Computed properties of ZnSnCO (R3m)

ZnSnCO was built from ZnGeCO (R3m; itself made from GaP by substitution) by replacing Ge by Sn.

How was it computed?
Structure relaxed by PBEsol in the program GPAW. Relaxed separately: the machine-learned potential SevenNet-0.

Computing times, on virtual CPUs of a shared server
Method | k-points | One run
PBEsol (GPAW) | 14×14×14 | 5.1 min on 8 CPUs
SevenNet-0 | n/a | under 1 s on 1 CPU
One run is the wall time to compute the 4-atom cell from scratch, at fixed geometry with those k-points, plus any analysis of its bands, orbitals and charges, which differs between methods.

The formation energy's elemental references include diamond-cubic C.

Where are the atoms?
The crystal is trigonal (R3m). Its primitive cell in JSON:
{"lattice_angstrom": [[-3.4659, 0.0, 0.0], [1.7329, -3.0015, 0.0], [1.7329, 1.0005, 5.4414]], "species": ["C", "O", "Zn", "Sn"], "fractional": [[0.7492, 0.8746, 0.6237], [0.7496, 0.3748, 0.1244], [0.9947, 0.9974, 0.9921], [0.0065, 0.5033, 0.5098]]}

Zn has 1 C at 2.00 and 3 O at 2.13 Å; Sn has 3 C at 2.09 and 1 O at 2.10 Å.

What does the calculation predict?
Formation energy (eV/atom): PBEsol gives −0.273, SevenNet-0 gives −0.213
Volume per atom (Å³): PBEsol gives 14.15, SevenNet-0 gives 14.72
Bulk modulus (GPa): SevenNet-0 gives 130

What is known of its stability?
At 0 K, SevenNet-0 finds no imaginary vibration in a supercell of 32 atoms.